Relaxed structures: Ta3AlC2

The amount of Hg in Ta3AlC2 was varied, by putting it in place of one Al atom in cells of 48 and 24 atoms. In each cell the atoms and the lattice relaxed.

Ta3AlC2 (P63/mmc), relaxed in vdW-DF2 (VASP):
{"group": "P6_3/mmc", "cell": {"a": 3.155, "c": 19.497}, "sites": [["Al", "2b", 0, 0, 0.25], ["C", "4f", "1/3", "2/3", 0.5685], ["Ta", "2a", 0, 0, 0], ["Ta", "4f", "1/3", "2/3", 0.1353]]}

Ta3AlC2 (P63/mmc), relaxed in r2SCAN+SOC (our DFT code):
{"group": "P6_3/mmc", "cell": {"a": 3.085, "c": 19.202}, "sites": [["Al", "2b", 0, 0, 0.25], ["C", "4f", "1/3", "2/3", 0.5682], ["Ta", "2a", 0, 0, 0], ["Ta", "4f", "1/3", "2/3", 0.1342]]}

Hg substituting for Al in Ta3AlC2 (P63/mmc), 12.5% Hg, relaxed in r2SCAN (our DFT code):
{"group": "P-6m2", "cell": {"a": 6.185, "c": 19.279}, "sites": [["Al", "1b", 0, 0, 0.5], ["Al", "3j", 0.0033, 0.5016, 0], ["Al", "3k", 0.0001, 0.5001, 0.5], ["C", "2h", "1/3", "2/3", 0.1833], ["C", "2i", "2/3", "1/3", 0.3195], ["C", "6n", 0.1666, 0.3333, 0.3192], ["C", "6n", 0.3337, 0.1668, 0.1832], ["Hg", "1a", 0, 0, 0], ["Ta", "2g", 0, 0, 0.2511], ["Ta", "2h", "1/3", "2/3", 0.3849], ["Ta", "2i", "2/3", "1/3", 0.1175], ["Ta", "6n", 0.1673, 0.3346, 0.1189], ["Ta", "6n", 0.3334, 0.1667, 0.3849], ["Ta", "6n", 0.5002, 0.0004, 0.251]]}

Hg substituting for Al in Ta3AlC2 (P63/mmc), 12.5% Hg, relaxed in PBEsol (our DFT code):
{"group": "P-6m2", "cell": {"a": 6.16, "c": 19.196}, "sites": [["Al", "1b", 0, 0, 0.5], ["Al", "3j", 0.0019, 0.501, 0], ["Al", "3k", 0.5, 0, 0.5], ["C", "2h", "1/3", "2/3", 0.1831], ["C", "2i", "2/3", "1/3", 0.3196], ["C", "6n", 0.1666, 0.3333, 0.3194], ["C", "6n", 0.3337, 0.1668, 0.183], ["Hg", "1a", 0, 0, 0], ["Ta", "2g", 0, 0, 0.251], ["Ta", "2h", "1/3", "2/3", 0.3846], ["Ta", "2i", "2/3", "1/3", 0.118], ["Ta", "6n", 0.1672, 0.3345, 0.1191], ["Ta", "6n", 0.3334, 0.1667, 0.3846], ["Ta", "6n", 0.5001, 0.0003, 0.251]]}

Hg substituting for Al in Ta3AlC2 (P63/mmc), 12.5% Hg, relaxed in vdW-DF2 (VASP):
{"group": "P-6m2", "cell": {"a": 6.326, "c": 19.602}, "sites": [["Al", "1b", 0, 0, 0.5], ["Al", "3j", 0.0054, 0.5027, 0], ["Al", "3k", 0.5, 0.0001, 0.5], ["C", "2h", "1/3", "2/3", 0.1839], ["C", "2i", "2/3", "1/3", 0.3201], ["C", "6n", 0.1666, 0.3332, 0.3199], ["C", "6n", 0.3339, 0.167, 0.1834], ["Hg", "1a", 0, 0, 0], ["Ta", "2g", 0, 0, 0.2517], ["Ta", "2h", "1/3", "2/3", 0.3862], ["Ta", "2i", "2/3", "1/3", 0.1167], ["Ta", "6n", 0.168, 0.3359, 0.1189], ["Ta", "6n", 0.3334, 0.1667, 0.3862], ["Ta", "6n", 0.5003, 0.0006, 0.2515]]}

Hg substituting for Al in Ta3AlC2 (P63/mmc), 12.5% Hg, relaxed in r2SCAN+SOC (our DFT code):
{"group": "P-6m2", "cell": {"a": 6.184, "c": 19.262}, "sites": [["Al", "1b", 0, 0, 0.5], ["Al", "3j", 0.0029, 0.5015, 0], ["Al", "3k", 0.5, 0, 0.5], ["C", "2h", "1/3", "2/3", 0.1832], ["C", "2i", "2/3", "1/3", 0.3194], ["C", "6n", 0.1666, 0.3333, 0.3192], ["C", "6n", 0.3337, 0.1668, 0.1831], ["Hg", "1a", 0, 0, 0], ["Ta", "2g", 0, 0, 0.2511], ["Ta", "2h", "1/3", "2/3", 0.3849], ["Ta", "2i", "2/3", "1/3", 0.1176], ["Ta", "6n", 0.1672, 0.3345, 0.1188], ["Ta", "6n", 0.3334, 0.1667, 0.3849], ["Ta", "6n", 0.5002, 0.0004, 0.2509]]}

Hg substituting for Al in Ta3AlC2 (P63/mmc), 12.5% Hg, relaxed in HSE06 (our DFT code):
{"group": "P-6m2", "cell": {"a": 6.172, "c": 19.25}, "sites": [["Al", "1b", 0, 0, 0.5], ["Al", "3j", 0.0027, 0.5014, 0], ["Al", "3k", 0.5001, 0.0002, 0.5], ["C", "2h", "1/3", "2/3", 0.1836], ["C", "2i", "2/3", "1/3", 0.3193], ["C", "6n", 0.1666, 0.3332, 0.3191], ["C", "6n", 0.3336, 0.1668, 0.1835], ["Hg", "1a", 0, 0, 0], ["Ta", "2g", 0, 0, 0.2512], ["Ta", "2h", "1/3", "2/3", 0.3848], ["Ta", "2i", "2/3", "1/3", 0.118], ["Ta", "6n", 0.1673, 0.3345, 0.1192], ["Ta", "6n", 0.3335, 0.1667, 0.3847], ["Ta", "6n", 0.5002, 0.0003, 0.251]]}

Hg substituting for Al in Ta3AlC2 (P63/mmc), 25% Hg, relaxed in r2SCAN (our DFT code):
{"group": "P-6m2", "cell": {"a": 3.1, "c": 38.637}, "sites": [["Al", "1b", 0, 0, 0.5], ["Al", "2g", 0, 0, 0.252], ["C", "2h", "1/3", "2/3", 0.1624], ["C", "2h", "1/3", "2/3", 0.3422], ["C", "2i", "2/3", "1/3", 0.0942], ["C", "2i", "2/3", "1/3", 0.4099], ["Hg", "1a", 0, 0, 0], ["Ta", "2g", 0, 0, 0.1281], ["Ta", "2g", 0, 0, 0.376], ["Ta", "2h", "1/3", "2/3", 0.0632], ["Ta", "2h", "1/3", "2/3", 0.4426], ["Ta", "2i", "2/3", "1/3", 0.1948], ["Ta", "2i", "2/3", "1/3", 0.3096]]}

Hg substituting for Al in Ta3AlC2 (P63/mmc), 25% Hg, relaxed in PBEsol (our DFT code):
{"group": "P-6m2", "cell": {"a": 3.087, "c": 38.449}, "sites": [["Al", "1b", 0, 0, 0.5], ["Al", "2g", 0, 0, 0.2518], ["C", "2h", "1/3", "2/3", 0.1622], ["C", "2h", "1/3", "2/3", 0.342], ["C", "2i", "2/3", "1/3", 0.0938], ["C", "2i", "2/3", "1/3", 0.4099], ["Hg", "1a", 0, 0, 0], ["Ta", "2g", 0, 0, 0.1279], ["Ta", "2g", 0, 0, 0.3759], ["Ta", "2h", "1/3", "2/3", 0.0629], ["Ta", "2h", "1/3", "2/3", 0.4424], ["Ta", "2i", "2/3", "1/3", 0.1944], ["Ta", "2i", "2/3", "1/3", 0.3096]]}

Hg substituting for Al in Ta3AlC2 (P63/mmc), 25% Hg, relaxed in vdW-DF2 (VASP):
{"group": "P-6m2", "cell": {"a": 3.173, "c": 39.344}, "sites": [["Al", "1b", 0, 0, 0.5], ["Al", "2g", 0, 0, 0.2531], ["C", "2h", "1/3", "2/3", 0.1641], ["C", "2h", "1/3", "2/3", 0.3428], ["C", "2i", "2/3", "1/3", 0.0956], ["C", "2i", "2/3", "1/3", 0.4104], ["Hg", "1a", 0, 0, 0], ["Ta", "2g", 0, 0, 0.1298], ["Ta", "2g", 0, 0, 0.3766], ["Ta", "2h", "1/3", "2/3", 0.0647], ["Ta", "2h", "1/3", "2/3", 0.4434], ["Ta", "2i", "2/3", "1/3", 0.1967], ["Ta", "2i", "2/3", "1/3", 0.3099]]}

Hg substituting for Al in Ta3AlC2 (P63/mmc), 25% Hg, relaxed in r2SCAN+SOC (our DFT code):
{"group": "P-6m2", "cell": {"a": 3.1, "c": 38.576}, "sites": [["Al", "1b", 0, 0, 0.5], ["Al", "2g", 0, 0, 0.2519], ["C", "2h", "1/3", "2/3", 0.1622], ["C", "2h", "1/3", "2/3", 0.3421], ["C", "2i", "2/3", "1/3", 0.0938], ["C", "2i", "2/3", "1/3", 0.4098], ["Hg", "1a", 0, 0, 0], ["Ta", "2g", 0, 0, 0.1278], ["Ta", "2g", 0, 0, 0.376], ["Ta", "2h", "1/3", "2/3", 0.0629], ["Ta", "2h", "1/3", "2/3", 0.4425], ["Ta", "2i", "2/3", "1/3", 0.1946], ["Ta", "2i", "2/3", "1/3", 0.3095]]}

Hg substituting for Al in Ta3AlC2 (P63/mmc), 25% Hg, relaxed in HSE06 (our DFT code):
{"group": "P-6m2", "cell": {"a": 3.095, "c": 38.568}, "sites": [["Al", "1b", 0, 0, 0.5], ["Al", "2g", 0, 0, 0.2521], ["C", "2h", "1/3", "2/3", 0.1625], ["C", "2h", "1/3", "2/3", 0.3424], ["C", "2i", "2/3", "1/3", 0.0944], ["C", "2i", "2/3", "1/3", 0.4099], ["Hg", "1a", 0, 0, 0], ["Ta", "2g", 0, 0, 0.1283], ["Ta", "2g", 0, 0, 0.3761], ["Ta", "2h", "1/3", "2/3", 0.0636], ["Ta", "2h", "1/3", "2/3", 0.4425], ["Ta", "2i", "2/3", "1/3", 0.1948], ["Ta", "2i", "2/3", "1/3", 0.3098]]}
